Computed properties of SrCd2Ag (P4/mmm)

This crystal was derived from SrMg2Ag (P4/mmm; itself made from MgAg by substitution) by replacing Mg by In, then replacing In by Cd.

Our DFT code relaxed the cell in PBEsol, with our DFT code's soft PAW datasets, plane waves to 420 eV, Gaussian smearing of 0.1 eV. That geometry also served for r2SCAN+D3(BJ) (VASP). A copy was also relaxed with the machine-learned potential PET-OMat-S.

Computing times, on virtual CPUs of a shared Intel Xeon (Granite Rapids) server
Method | k-points | One run
PBEsol (our DFT code) | 11×11×5 | 10 s on 1 CPU
r2SCAN+D3(BJ) (VASP) | 11×11×5 | not given
PET-OMat-S | n/a | under 1 s on 1 CPU
One run is the wall time to compute the 4-atom cell from scratch, at fixed geometry with those k-points, plus any analysis of its bands, orbitals and charges, which differs between methods.

A machine-learned potential finds that this structure, once disturbed, distorts and gains at least 10 meV per atom. The density of states is a broadened average over interpolated bands, and can be 20% or more from the value at the Fermi level itself. The Fermi velocity is from interpolated bands, which at times puts it 10 to 20% too low.

The crystal is tetragonal (P4/mmm). Its primitive cell in POSCAR format:
SrCd2Ag
1.0
3.5347 0 0
0 0 -3.5347
0 7.6603 0
Cd Sr Ag
2 1 1
Direct
0.5 0.5 0.1966
0.5 0.5 0.8034
0 0 0.5
0 0 0

Property | PBEsol | PET-OMat-S | r2SCAN+D3(BJ)
Formation energy (eV/atom) | −0.163 | −0.178 | n/a
Volume per atom (Å³) | 23.93 | 26.14 | n/a
Bulk modulus (GPa) | 47 | 30 | n/a
Density of states at E_F (states/eV per atom) | 0.48 | n/a | 0.44
Shear modulus (GPa) | 20 | 18 | n/a
Highest phonon at Γ (cm⁻¹) | 118 | 136 | n/a
Mean Fermi velocity (10⁵ m/s) | 5.7 | n/a | 6.2

It has no band gap in PBEsol. With 14×14×6 k-points in place of 11×11×5, PBEsol gives a density of states at E_F of 0.53 states/eV per atom.

At 0 K, PBEsol finds no imaginary vibration at the zone centre, though PET-OMat-S finds it unstable, with imaginary vibration in a supercell of 16 atoms (down to 27i cm⁻¹).